Relaxed structures from a DFT study of Ba on Si's site in SiO2 (P3221)

They can include metastable forms and reference structures, such as a clean host or a free molecule. Learned potentials proposed many of the starting structures, and made any amorphous part.

A periodic cell (BaO48Si23, net moment 2 μB), relaxed in HSE06:
72
Lattice="-4.9196 -8.521 0 -9.8392 0 0 0 0 -10.8317" pbc="T T T"
Si -10.935 -1.99 -10.814
Si -13.425 -6.282 -10.744
O -4.71 -1.892 -10.251
O -11.964 -6.167 -10.101
O -7.099 -5.919 -10.071
O -9.536 -1.81 -10.019
O -9.508 -6.941 -9.846
O -7.148 -2.766 -9.78
O -2.198 -2.497 -9.763
O -4.638 -6.606 -9.551
Si -10.922 -6.854 -9.051
Si -8.585 -2.729 -9.073
Si -3.628 -2.183 -9.102
Si -6.068 -6.236 -8.893
O -9.243 -4.172 -8.733
O -11.485 -8.293 -8.586
O -3.997 -3.462 -8.206
O -3.514 -0.869 -8.175
O -6.475 -7.597 -8.11
O -6.004 -5.047 -7.805
O -10.761 -5.913 -7.75
O -8.575 -2.178 -7.563
Si -9.954 -4.601 -7.323
Ba -13.667 -8.464 -7.23
Si -7.488 -8.513 -7.242
Si -5.087 -3.905 -7.102
O -13.309 -6.249 -6.922
O -5.963 -2.631 -6.691
O -10.924 -3.5 -6.625
O -1.55 -0.929 -6.403
O -8.393 -7.616 -6.291
O -8.875 -5.015 -6.197
O -6.617 -0.232 -5.86
O -4.404 -4.336 -5.679
Si -10.996 -2.27 -5.58
Si -3.681 -5.762 -5.411
Si -6.07 -1.674 -5.392
Si -8.569 -6.335 -5.33
O -9.582 -1.89 -4.894
O -4.69 -6.786 -4.63
O -7.194 -6.036 -4.564
O -4.634 -1.589 -4.646
O -12.172 -5.703 -4.549
O -2.211 -2.546 -4.411
O -9.729 -6.673 -4.279
O -7.086 -2.349 -4.307
Si -5.981 -6.578 -3.671
Si -8.559 -2.248 -3.686
Si -3.573 -2.204 -3.617
Si -11.129 -6.412 -3.545
O -6.347 -7.998 -3.013
O -9.007 -3.647 -3.014
O -11.679 -7.789 -2.917
O -4.025 -3.573 -2.91
O -8.603 -1.087 -2.556
O -5.696 -5.527 -2.499
O -3.335 -1.126 -2.438
O -10.902 -5.376 -2.333
Si -7.313 -8.505 -1.82
Si -4.926 -4.306 -1.806
Si -9.904 -4.24 -1.806
Si -7.643 -0.03 -1.8
O -8.187 -7.284 -1.246
O -6.011 -3.28 -1.218
O -10.785 -3.054 -1.172
O -13.469 -7.485 -0.996
O -8.96 -4.867 -0.666
O -6.702 -0.804 -0.741
O -3.996 -4.892 -0.62
O -1.518 -0.566 -0.594
Si -6.156 -2.16 -0.067
Si -8.466 -6.261 -0.026

A periodic cell (BaO48Si23, charge -2), relaxed in HSE06:
72
Lattice="-4.9196 -8.521 0 -9.8392 0 0 0 0 -10.8317" pbc="T T T"
Si -8.426 -6.281 -10.821
Si -13.325 -6.181 -10.761
Si -10.938 -2.068 -10.816
Si -6.153 -2.045 -10.81
O -11.857 -5.921 -10.199
O -4.7 -1.766 -10.189
O -7.016 -5.966 -10.089
O -9.51 -1.95 -10.079
O -9.475 -6.972 -9.856
O -7.119 -2.653 -9.659
O -2.216 -2.461 -9.734
O -4.547 -6.532 -9.593
Si -8.622 -2.978 -9.167
Si -10.917 -6.753 -9.101
O -9.186 -4.481 -9.108
Si -3.631 -2.118 -9.046
O -11.537 -8.165 -8.863
Si -5.967 -6.248 -8.887
O -6.381 -7.639 -8.166
O -4.05 -3.392 -8.179
O -3.46 -0.833 -8.102
O -6.02 -5.004 -7.854
O -10.729 -5.787 -7.803
O -8.945 -2.794 -7.598
Si -9.787 -4.451 -7.456
Ba -8.352 -0.273 -7.362
Si -2.41 -0.013 -7.221
Si -5.119 -3.896 -7.067
O -3.911 -6.54 -6.864
O -6.026 -2.646 -6.602
O -10.936 -3.658 -6.506
O -8.719 -5.073 -6.37
O -1.429 -1.026 -6.445
O -8.147 -7.649 -6.19
O -4.372 -4.357 -5.703
Si -10.915 -2.355 -5.577
O -6.704 -0.302 -5.551
Si -3.758 -5.868 -5.478
Si -8.473 -6.296 -5.386
Si -6.077 -1.69 -5.255
O -9.485 -1.963 -4.909
O -12.138 -5.828 -4.77
O -4.563 -1.628 -4.649
O -7.179 -5.913 -4.505
O -9.668 -6.641 -4.374
O -2.128 -2.535 -4.361
O -4.643 -6.617 -4.316
O -6.984 -2.51 -4.142
Si -11.112 -6.431 -3.709
Si -8.488 -2.234 -3.662
Si -3.527 -2.252 -3.614
Si -6.025 -6.475 -3.546
O -6.401 -7.947 -2.999
O -11.558 -7.752 -2.895
O -9.008 -3.57 -2.938
O -4.09 -3.597 -2.928
O -8.562 -0.995 -2.61
O -10.937 -5.315 -2.541
O -3.296 -1.196 -2.404
O -5.874 -5.459 -2.307
Si -12.516 -8.475 -1.83
Si -9.934 -4.291 -1.846
Si -4.974 -4.25 -1.754
Si -2.377 -0.025 -1.802
O -8.168 -7.374 -1.172
O -10.865 -3.189 -1.125
O -5.984 -3.188 -1.107
O -13.392 -7.379 -1.032
O -8.931 -4.983 -0.809
O -6.714 -0.767 -0.757
O -3.969 -4.807 -0.629
O -1.433 -0.641 -0.641

A periodic cell (BaO48Si23, charge -1, net moment 1 μB), relaxed in HSE06:
72
Lattice="-4.9196 -8.521 0 -9.8392 0 0 0 0 -10.8317" pbc="T T T"
Si -10.899 -1.994 -10.792
Si -13.388 -6.273 -10.742
O -4.732 -1.901 -10.201
O -11.943 -6.08 -10.075
O -7.058 -5.943 -10.045
O -9.522 -1.786 -9.962
O -9.506 -6.911 -9.892
O -2.209 -2.452 -9.773
O -7.164 -2.747 -9.735
O -4.614 -6.654 -9.591
O -9.404 -4.33 -9.097
Si -8.647 -2.902 -9.137
Si -3.625 -2.174 -9.069
Si -10.841 -6.625 -9.013
Si -6.006 -6.266 -8.873
O -11.411 -8.139 -8.608
O -3.96 -3.449 -8.167
O -3.511 -0.844 -8.167
O -6.429 -7.628 -8.101
O -5.962 -5.045 -7.83
O -10.63 -5.786 -7.685
O -8.789 -2.755 -7.543
Si -9.764 -4.35 -7.399
Si -7.468 -8.508 -7.226
Ba -8.706 -0.178 -7.191
Si -5.052 -3.928 -7.065
O -13.341 -6.363 -6.959
O -5.942 -2.653 -6.669
O -10.955 -3.538 -6.559
O -1.573 -0.949 -6.37
O -8.363 -7.583 -6.302
O -8.74 -4.96 -6.273
O -4.39 -4.381 -5.654
O -6.702 -0.307 -5.747
Si -10.999 -2.294 -5.551
Si -3.647 -5.836 -5.506
Si -8.523 -6.266 -5.382
Si -6.087 -1.688 -5.354
O -9.561 -1.879 -4.907
O -4.645 -6.801 -4.59
O -7.148 -6.013 -4.587
O -12.163 -5.744 -4.577
O -4.623 -1.607 -4.626
O -9.676 -6.591 -4.313
O -7.048 -2.483 -4.273
O -2.182 -2.539 -4.343
Si -5.952 -6.58 -3.688
Si -8.524 -2.248 -3.71
Si -11.097 -6.41 -3.592
Si -3.574 -2.222 -3.596
O -6.367 -8.005 -3.052
O -9.049 -3.615 -3.039
O -11.55 -7.796 -2.89
O -4.046 -3.582 -2.885
O -8.534 -1.063 -2.594
O -5.71 -5.559 -2.466
O -10.902 -5.371 -2.359
O -3.33 -1.157 -2.399
Si -9.88 -4.263 -1.826
Si -4.94 -4.328 -1.793
Si -7.572 -0.02 -1.821
Si -2.361 -0.01 -1.833
O -8.14 -7.335 -1.208
O -6.02 -3.307 -1.174
O -10.73 -3.115 -1.09
O -13.375 -7.453 -1.018
O -8.833 -4.909 -0.795
O -6.696 -0.824 -0.722
O -3.995 -4.89 -0.607
O -1.43 -0.593 -0.649
Si -8.41 -6.261 -0.032
Si -6.164 -2.178 -0.035

A periodic cell (BaO48Si23, charge +4), relaxed in HSE06:
72
Lattice="-4.9196 -8.521 0 -9.8392 0 0 0 0 -10.8317" pbc="T T T"
Si -3.999 -6.433 -10.662
Si -10.649 -1.94 -10.555
O -9.988 -6.525 -10.474
O -4.468 -1.941 -10.507
O -7.516 -5.846 -9.986
O -6.891 -2.817 -10.027
O -12.539 -6.04 -9.724
O -9.279 -1.596 -9.685
O -5.106 -7.001 -9.6
Si -11.009 -5.891 -9.491
O -2.013 -2.023 -9.474
Si -3.608 -2.02 -9.154
Si -8.022 -2.401 -9.023
Si -6.426 -6.282 -8.934
O -3.929 -3.334 -8.277
O -10.573 -5.23 -8.154
O -3.974 -0.731 -8.229
O -5.922 -5.053 -8.059
O -8.574 -3.594 -8.127
O -7.105 -0.016 -8.148
O -7.019 -7.424 -7.942
O -7.372 -1.399 -7.797
Ba -9.725 -0.162 -7.423
Si -4.749 -4.282 -7.301
Si -8.07 -8.401 -7.158
Si -9.733 -4.204 -7.191
O -11.537 -7.947 -7.032
O -10.748 -3.046 -6.727
O -3.728 -5.324 -6.611
O -2.159 -0.842 -6.288
O -9.006 -7.55 -6.193
O -12.62 -7.812 -6.101
O -5.538 -3.417 -6.149
O -9.074 -4.945 -5.956
Si -1.458 -2.102 -5.536
Si -13.098 -6.311 -5.439
Si -8.649 -6.31 -5.204
O -7.059 -6.3 -4.942
Si -6.036 -2.576 -4.949
O -9.959 -1.489 -4.834
O -4.535 -6.853 -4.623
O -11.873 -5.729 -4.623
O -2.485 -2.793 -4.562
O -7.549 -2.42 -4.645
O -4.937 -1.924 -4.049
Si -5.947 -6.652 -3.826
O -9.472 -6.462 -3.84
Si -8.87 -1.999 -3.735
Si -10.999 -6.263 -3.359
Si -3.522 -2.489 -3.375
O -6.316 -7.997 -3.036
O -9.489 -3.273 -3.007
O -11.576 -7.659 -2.85
O -5.875 -5.427 -2.794
O -3.783 -3.917 -2.713
O -8.467 -0.929 -2.643
O -3.044 -1.384 -2.351
O -11.07 -5.177 -2.169
Si -5.051 -4.426 -1.857
Si -12.454 -8.463 -1.784
Si -2.16 -0.162 -1.798
Si -9.886 -4.176 -1.746
O -5.943 -3.117 -1.563
O -8.597 -5.046 -1.324
O -8.047 -7.657 -1.022
O -13.419 -7.489 -0.93
O -1.066 -0.758 -0.764
O -6.582 -0.709 -0.737
O -4.585 -5.092 -0.467
O -10.418 -3.379 -0.424
Si -8.492 -6.294 -0.337
Si -5.94 -2.112 -0.307

A periodic cell (BaO48Si23, charge -1, net moment 1 μB), relaxed in HSE06:
72
Lattice="-4.9196 -8.521 0 -9.8392 0 0 0 0 -10.8317" pbc="T T T"
Si -13.408 -6.231 -10.766
Si -10.944 -2.002 -10.813
O -11.927 -6.02 -10.209
O -4.767 -1.834 -10.207
O -7.114 -5.956 -10.009
O -9.57 -1.843 -9.992
O -9.526 -6.985 -9.913
O -7.193 -2.798 -9.785
O -2.26 -2.489 -9.815
O -4.619 -6.508 -9.56
Si -10.993 -6.93 -9.198
Si -8.621 -2.773 -9.056
Si -3.643 -2.094 -9.098
O -11.632 -8.322 -8.933
Si -6.024 -6.172 -8.849
O -9.306 -4.218 -8.772
O -3.422 -0.738 -8.258
O -3.992 -3.313 -8.12
O -6.38 -7.499 -7.988
O -10.806 -6.034 -7.831
O -6.001 -4.912 -7.836
O -8.608 -2.259 -7.539
Si -9.998 -4.736 -7.382
Ba -13.399 -8.513 -7.243
Si -7.375 -8.517 -7.228
Si -5.114 -3.791 -7.059
O -3.6 -6.226 -6.946
O -10.917 -3.635 -6.609
O -5.977 -2.532 -6.598
O -1.461 -1.043 -6.511
O -8.868 -5.175 -6.312
O -8.271 -7.749 -6.158
O -4.409 -4.304 -5.674
Si -10.946 -2.351 -5.623
O -6.743 -0.213 -5.526
Si -3.707 -5.746 -5.425
Si -8.551 -6.399 -5.327
Si -6.115 -1.607 -5.245
O -9.547 -2.003 -4.902
O -4.696 -6.719 -4.572
O -12.16 -5.724 -4.617
O -4.629 -1.552 -4.575
O -7.214 -5.987 -4.54
O -2.204 -2.543 -4.465
O -9.722 -6.69 -4.279
O -7.034 -2.484 -4.191
Si -8.529 -2.277 -3.669
Si -6.001 -6.532 -3.648
Si -11.142 -6.423 -3.581
Si -3.542 -2.212 -3.624
O -6.345 -7.977 -3.031
O -8.984 -3.65 -2.958
O -11.681 -7.742 -2.85
O -4.026 -3.583 -2.935
O -8.638 -1.048 -2.608
O -5.753 -5.491 -2.46
O -10.918 -5.342 -2.4
O -3.25 -1.178 -2.411
Si -7.268 -8.513 -1.821
Si -9.911 -4.261 -1.796
Si -4.941 -4.269 -1.812
Si -7.691 -0.01 -1.806
O -8.136 -7.29 -1.252
O -5.995 -3.239 -1.192
O -10.789 -3.075 -1.159
O -13.509 -7.464 -0.989
O -6.764 -0.829 -0.785
O -8.962 -4.906 -0.672
O -3.994 -4.853 -0.653
O -1.461 -0.561 -0.6
Si -8.451 -6.287 -0.019
Si -6.202 -2.126 -0.036

A periodic cell (BaO48Si23, charge +3, net moment 1 μB), relaxed in DD-RSH-CAM:
72
Lattice="-4.9196 -8.521 0 -9.8392 0 0 0 0 -10.8317" pbc="T T T"
Si -1.154 -1.958 -10.648
O -7.306 -5.905 -10.095
O -12.265 -5.727 -10.149
O -7.333 -2.785 -10.104
O -4.887 -1.951 -10.009
O -9.791 -6.596 -9.931
O -2.349 -2.547 -9.786
O -4.834 -6.504 -9.725
O -9.699 -1.786 -9.661
Si -11.145 -6.314 -9.208
Si -8.542 -2.787 -9.125
Si -6.263 -6.271 -9.007
Si -3.707 -2.292 -8.996
O -11.802 -7.808 -8.826
O -9.221 -4.096 -8.58
O -6.656 -7.634 -8.224
O -4.026 -3.58 -8.105
O -6.155 -0.046 -8.055
O -3.505 -1.049 -8.028
O -6.075 -5.145 -7.902
O -11.043 -5.591 -7.799
Ba -14.049 -8.419 -7.689
O -7.917 -2.186 -7.712
Si -10.018 -4.501 -7.237
Si -2.663 -0.003 -7.221
Si -4.857 -4.489 -7.114
O -10.754 -3.236 -6.596
O -3.965 -5.703 -6.507
O -8.539 -7.622 -6.358
O -1.548 -0.76 -6.309
O -9.02 -5.09 -6.166
O -5.413 -3.667 -5.866
O -12.798 -7.922 -5.482
Si -10.896 -2.079 -5.51
Si -8.581 -6.384 -5.354
Si -13.293 -6.373 -5.144
O -9.467 -1.71 -4.894
O -7.104 -6.216 -4.788
Si -5.542 -2.698 -4.655
O -4.513 -1.471 -4.665
O -11.995 -5.71 -4.566
O -2.097 -2.451 -4.348
O -9.587 -6.629 -4.151
O -7.002 -2.406 -4.226
O -4.636 -6.609 -4.134
Si -8.476 -2.077 -3.673
Si -6.129 -6.503 -3.578
Si -3.427 -2.027 -3.616
Si -10.967 -6.277 -3.451
O -4.495 -3.378 -3.349
O -9.024 -3.392 -2.989
O -6.485 -7.836 -2.794
O -11.508 -7.575 -2.727
O -6.161 -5.225 -2.619
O -8.394 -0.894 -2.62
O -10.892 -5.091 -2.408
O -3.229 -1.229 -2.288
Si -5.181 -4.172 -1.986
Si -9.857 -4.053 -1.813
Si -12.453 -8.394 -1.749
Si -7.356 -8.499 -1.634
O -5.928 -2.958 -1.356
O -8.39 -7.433 -1.085
O -13.441 -7.4 -0.979
O -4.185 -4.857 -0.971
O -10.632 -2.944 -0.991
O -8.892 -4.844 -0.839
O -6.671 -0.635 -0.634
O -1.54 -0.537 -0.435
Si -8.616 -6.208 -0.099
Si -3.777 -6.119 -0.068
Si -6.179 -2.04 -0.088

A periodic cell (BaO48Si23, charge +1, net moment 1 μB), relaxed in DD-RSH-CAM:
72
Lattice="-4.9196 -8.521 0 -9.8392 0 0 0 0 -10.8317" pbc="T T T"
Si -13.564 -6.488 -10.718
Si -8.689 -6.442 -10.711
O -9.516 -2.032 -10.251
O -4.664 -1.985 -10.298
O -7.089 -2.984 -10.039
O -12.286 -6.117 -9.857
O -7.421 -6.119 -9.796
O -9.858 -7.008 -9.729
O -4.896 -6.891 -9.706
O -2.175 -2.391 -9.72
Si -8.243 -2.174 -9.293
Si -3.633 -2.24 -9.123
Si -6.188 -6.476 -8.883
Si -11.047 -6.285 -8.909
O -7.728 -0.781 -8.876
O -10.435 -4.882 -8.487
O -4.06 -3.544 -8.312
O -3.581 -1.034 -8.068
O -6.512 -7.803 -8.027
O -8.765 -2.981 -7.957
O -5.878 -5.311 -7.832
O -11.565 -6.953 -7.426
Si -9.722 -4.088 -7.319
Si -5.042 -4.106 -7.207
Si -2.687 -0.089 -7.178
O -12.817 -6.405 -7.062
Ba -8.983 -0.25 -7.004
O -5.976 -2.957 -6.601
O -10.872 -3.344 -6.486
O -8.568 -7.609 -6.428
O -8.942 -5.043 -6.304
O -1.74 -0.898 -6.148
O -4.202 -4.592 -5.92
O -6.657 -0.637 -5.638
Si -8.577 -6.343 -5.456
Si -3.462 -5.927 -5.522
Si -11.055 -2.217 -5.394
Si -6.075 -2.135 -5.245
O -7.106 -6.168 -4.861
O -4.611 -6.884 -4.847
O -9.606 -1.902 -4.768
O -12.05 -5.887 -4.599
O -4.684 -1.984 -4.525
O -9.615 -6.654 -4.293
O -7.203 -2.666 -4.266
O -2.183 -2.604 -4.242
Si -5.94 -6.633 -3.883
Si -11.014 -6.518 -3.551
Si -8.607 -2.353 -3.569
Si -3.538 -2.322 -3.47
O -11.561 -7.889 -2.959
O -6.446 -7.888 -3.024
O -5.6 -5.492 -2.849
O -9.102 -3.663 -2.827
O -3.787 -3.698 -2.746
O -8.485 -1.119 -2.582
O -3.39 -1.083 -2.491
O -10.896 -5.496 -2.357
Si -4.875 -4.46 -1.889
Si -7.342 -8.519 -1.831
Si -7.492 -0.12 -1.821
Si -10.005 -4.366 -1.7
O -5.891 -3.369 -1.371
O -10.988 -3.28 -1.099
O -13.267 -7.614 -0.965
O -8.249 -7.461 -1.037
O -6.536 -0.95 -0.875
O -1.473 -0.719 -0.777
O -4.194 -5.185 -0.66
O -9.133 -5.074 -0.568
Si -6.043 -2.301 -0.201
Si -10.958 -2.093 -0.042

A periodic cell (BaO48Si23, net moment 2 μB), relaxed in DD-RSH-CAM:
72
Lattice="-4.9196 -8.521 0 -9.8392 0 0 0 0 -10.8317" pbc="T T T"
Si -3.614 -6.25 -10.755
Si -10.955 -2.059 -10.777
O -12.014 -6.002 -10.154
O -4.82 -1.822 -10.123
O -7.177 -5.951 -9.951
O -7.221 -2.806 -9.961
O -9.608 -6.913 -9.935
O -9.625 -1.909 -9.877
O -2.316 -2.462 -9.833
O -4.687 -6.55 -9.581
Si -11.038 -6.875 -9.186
Si -8.567 -2.875 -9.166
Si -3.66 -2.083 -9.076
O -11.655 -8.255 -8.885
Si -6.061 -6.164 -8.851
O -9.265 -4.222 -8.716
O -3.409 -0.747 -8.239
O -3.966 -3.289 -8.09
O -6.433 -7.466 -7.976
O -5.946 -4.912 -7.866
O -10.806 -5.987 -7.848
O -8.276 -2.419 -7.618
Ba -13.657 -8.424 -7.516
Si -9.976 -4.751 -7.357
Si -7.392 -8.508 -7.221
Si -5.042 -3.852 -7.062
O -13.344 -6.232 -6.863
O -10.781 -3.56 -6.627
O -5.918 -2.585 -6.598
O -1.448 -1.023 -6.543
O -8.876 -5.233 -6.306
O -8.28 -7.777 -6.14
O -4.452 -4.3 -5.638
Si -10.943 -2.31 -5.641
O -6.718 -0.352 -5.622
Si -3.732 -5.739 -5.428
Si -8.608 -6.448 -5.313
Si -6.059 -1.813 -5.226
O -9.574 -1.954 -4.89
O -4.789 -6.67 -4.619
O -12.269 -5.677 -4.493
O -2.228 -2.51 -4.544
O -4.67 -1.626 -4.5
O -9.868 -6.72 -4.392
O -7.342 -6.077 -4.44
O -7.126 -2.417 -4.22
Si -6.025 -6.474 -3.643
Si -11.192 -6.389 -3.572
Si -8.603 -2.237 -3.644
Si -3.48 -2.198 -3.607
O -6.245 -7.854 -2.881
O -11.742 -7.73 -2.907
O -9.047 -3.584 -2.937
O -3.879 -3.533 -2.854
O -5.75 -5.319 -2.597
O -8.615 -1.032 -2.594
O -3.147 -1.093 -2.509
O -10.83 -5.387 -2.388
Si -12.595 -8.512 -1.809
Si -7.192 -8.503 -1.785
Si -9.879 -4.288 -1.772
Si -4.887 -4.232 -1.843
O -5.869 -3.143 -1.25
O -8.095 -7.372 -1.133
O -13.464 -7.48 -0.955
O -10.747 -3.173 -1.047
O -6.724 -0.798 -0.821
O -8.891 -4.944 -0.715
O -4.075 -4.925 -0.67
O -1.406 -0.656 -0.627
Si -6.16 -2.089 -0.097
Si -8.466 -6.31 0.001

A periodic cell (BaO48Si23, charge -1, net moment 1 μB), relaxed in DD-RSH-CAM:
72
Lattice="-4.9196 -8.521 0 -9.8392 0 0 0 0 -10.8317" pbc="T T T"
Si -13.438 -6.265 -10.785
Si -8.428 -6.314 -10.812
Si -10.992 -2.079 -10.81
O -11.979 -6.019 -10.225
O -4.847 -1.793 -10.086
O -9.58 -6.931 -9.94
O -7.158 -5.974 -9.902
O -7.258 -2.771 -9.891
O -2.364 -2.471 -9.873
O -9.673 -1.913 -9.915
O -4.658 -6.505 -9.6
Si -11.032 -6.897 -9.236
Si -8.634 -2.84 -9.145
Si -3.665 -2.045 -9.061
O -11.652 -8.281 -8.976
Si -6.002 -6.156 -8.814
O -9.285 -4.224 -8.715
O -3.327 -0.694 -8.28
O -3.971 -3.211 -8.037
O -6.342 -7.456 -7.927
O -10.839 -6.006 -7.89
O -5.922 -4.876 -7.862
O -8.491 -2.398 -7.581
Si -10.005 -4.785 -7.369
Ba -13.376 -8.459 -7.256
Si -7.307 -8.514 -7.219
Si -5.076 -3.78 -7.023
O -3.573 -6.168 -6.903
O -10.82 -3.632 -6.593
O -5.99 -2.56 -6.581
O -1.409 -1.075 -6.557
O -8.884 -5.302 -6.36
O -8.196 -7.808 -6.121
O -4.439 -4.258 -5.623
Si -10.939 -2.354 -5.63
O -6.803 -0.302 -5.518
Si -3.739 -5.705 -5.446
Si -8.59 -6.478 -5.33
Si -6.15 -1.665 -5.236
O -9.572 -2.03 -4.875
O -4.789 -6.631 -4.615
O -7.336 -6.04 -4.465
O -12.252 -5.703 -4.535
O -2.251 -2.503 -4.55
O -4.693 -1.589 -4.545
O -9.836 -6.737 -4.397
O -7.078 -2.527 -4.206
Si -6.032 -6.451 -3.655
Si -8.538 -2.264 -3.663
Si -3.538 -2.173 -3.656
Si -11.178 -6.414 -3.605
O -6.274 -7.851 -2.935
O -8.994 -3.575 -2.885
O -3.947 -3.494 -2.87
O -11.698 -7.697 -2.829
O -5.776 -5.332 -2.566
O -8.594 -1.022 -2.646
O -10.806 -5.367 -2.452
O -3.182 -1.08 -2.537
Si -7.204 -8.505 -1.825
Si -9.863 -4.302 -1.778
Si -4.901 -4.23 -1.84
Si -7.676 -0.004 -1.819
O -8.056 -7.361 -1.129
O -10.77 -3.215 -1.05
O -5.882 -3.202 -1.146
O -13.489 -7.519 -0.956
O -6.747 -0.841 -0.832
O -8.89 -4.963 -0.701
O -4.018 -4.941 -0.729
O -1.416 -0.685 -0.684
Si -6.188 -2.094 -0.047

A periodic cell (BaO48Si23, charge -2), relaxed in DD-RSH-CAM:
72
Lattice="-4.9196 -8.521 0 -9.8392 0 0 0 0 -10.8317" pbc="T T T"
Si -8.417 -6.315 -10.803
Si -13.344 -6.213 -10.769
Si -10.957 -2.118 -10.814
Si -6.165 -2.048 -10.811
O -11.913 -5.917 -10.178
O -4.777 -1.738 -10.106
O -7.059 -5.998 -10.011
O -9.592 -1.966 -10.002
O -9.531 -6.913 -9.881
O -2.303 -2.44 -9.813
O -7.192 -2.632 -9.725
O -4.584 -6.54 -9.631
Si -8.646 -2.972 -9.163
Si -10.944 -6.707 -9.108
O -9.214 -4.452 -9.119
Si -3.645 -2.059 -9.044
O -11.543 -8.106 -8.854
Si -5.956 -6.242 -8.874
O -3.374 -0.77 -8.159
O -6.337 -7.585 -8.082
O -4.032 -3.286 -8.126
O -5.924 -4.977 -7.896
O -10.737 -5.743 -7.838
O -8.888 -2.837 -7.594
Si -9.762 -4.457 -7.47
Ba -8.342 -0.283 -7.365
Si -2.364 -0.004 -7.211
Si -5.085 -3.873 -7.07
O -3.847 -6.549 -6.841
O -6.017 -2.684 -6.564
O -10.855 -3.657 -6.488
O -1.417 -1.059 -6.478
O -8.706 -5.153 -6.441
O -8.103 -7.686 -6.162
O -4.351 -4.371 -5.737
Si -10.915 -2.359 -5.585
Si -3.776 -5.867 -5.472
O -6.735 -0.373 -5.528
Si -8.505 -6.334 -5.418
Si -6.11 -1.743 -5.236
O -9.534 -1.978 -4.853
O -12.218 -5.838 -4.681
O -4.629 -1.676 -4.603
O -9.751 -6.654 -4.49
O -7.287 -5.938 -4.467
O -4.752 -6.573 -4.388
O -2.183 -2.523 -4.44
O -7.039 -2.545 -4.162
Si -11.114 -6.416 -3.711
Si -6.078 -6.422 -3.562
Si -8.503 -2.216 -3.648
Si -3.526 -2.236 -3.63
O -6.387 -7.856 -2.934
O -11.541 -7.7 -2.861
O -4.044 -3.544 -2.878
O -8.996 -3.491 -2.844
O -8.506 -0.95 -2.657
O -10.834 -5.301 -2.592
O -3.241 -1.147 -2.487
O -5.877 -5.36 -2.396
Si -12.481 -8.472 -1.837
Si -9.88 -4.314 -1.82
Si -4.948 -4.237 -1.768
Si -2.336 -0.034 -1.802
O -8.113 -7.456 -1.067
O -5.907 -3.197 -1.054
O -13.344 -7.423 -0.999
O -10.818 -3.292 -1.034
O -8.876 -5.052 -0.84
O -6.701 -0.808 -0.804
O -3.985 -4.891 -0.69
O -1.391 -0.741 -0.726

A periodic cell (BaO48Si23, charge +4), relaxed in DD-RSH-CAM:
72
Lattice="-4.9196 -8.521 0 -9.8392 0 0 0 0 -10.8317" pbc="T T T"
Si -10.806 -1.907 -10.566
O -10.052 -6.432 -10.514
O -4.67 -2.061 -10.27
O -7.195 -2.641 -10.08
O -12.631 -6 -9.981
O -7.599 -5.767 -9.93
O -5.199 -6.927 -9.8
Si -11.144 -5.81 -9.629
O -2.187 -2.119 -9.561
O -9.524 -1.503 -9.612
Si -6.468 -6.301 -8.991
Si -8.254 -2.297 -9.006
Si -3.697 -2.124 -9.024
O -10.745 -5.179 -8.288
O -8.755 -3.519 -8.155
O -7.046 -7.49 -8.054
O -3.971 -3.409 -8.114
O -3.926 -0.842 -8.094
O -5.872 -5.189 -8.044
O -7.114 -0.058 -7.993
O -7.555 -1.367 -7.77
Ba -14.588 -8.415 -7.373
Si -9.858 -4.256 -7.28
Si -4.723 -4.466 -7.214
Si -7.966 -8.478 -7.139
O -11.508 -8.121 -6.848
O -3.663 -5.608 -6.753
O -10.88 -3.216 -6.666
O -1.956 -0.845 -6.32
O -9.138 -5.117 -6.183
O -8.815 -7.655 -6.103
O -12.53 -7.914 -5.927
O -5.415 -3.881 -5.902
Si -1.344 -2.138 -5.54
Si -13.056 -6.389 -5.439
Si -8.672 -6.315 -5.25
O -9.744 -1.675 -4.954
O -7.12 -6.155 -4.846
O -4.574 -6.792 -4.667
O -11.981 -5.688 -4.552
Si -5.901 -3.344 -4.506
O -2.388 -2.661 -4.49
O -7.419 -2.933 -4.413
O -4.925 -2.219 -3.966
O -9.55 -6.363 -3.936
Si -5.897 -6.361 -3.873
Si -8.695 -2.149 -3.797
O -5.559 -4.723 -3.4
Si -3.428 -2.226 -3.37
Si -11.018 -6.174 -3.349
O -9.526 -3.133 -2.881
O -8.244 -0.937 -2.899
O -2.976 -0.827 -2.787
O -11.572 -7.512 -2.75
O -6.184 -7.346 -2.675
O -3.51 -3.401 -2.277
O -11.048 -5.083 -2.196
Si -4.814 -4.218 -1.921
Si -7.444 -0.031 -1.871
Si -7.063 -8.409 -1.81
Si -9.91 -4.092 -1.704
O -8.646 -4.98 -1.292
O -5.947 -3.321 -1.329
O -4.514 -5.484 -1.059
O -6.416 -0.822 -0.955
O -8.068 -7.553 -0.929
O -13.379 -7.848 -0.838
O -1.244 -0.79 -0.836
O -10.452 -3.336 -0.383
Si -8.55 -6.202 -0.293
Si -6.036 -2.169 -0.232
Si -4.035 -6.593 -0.038
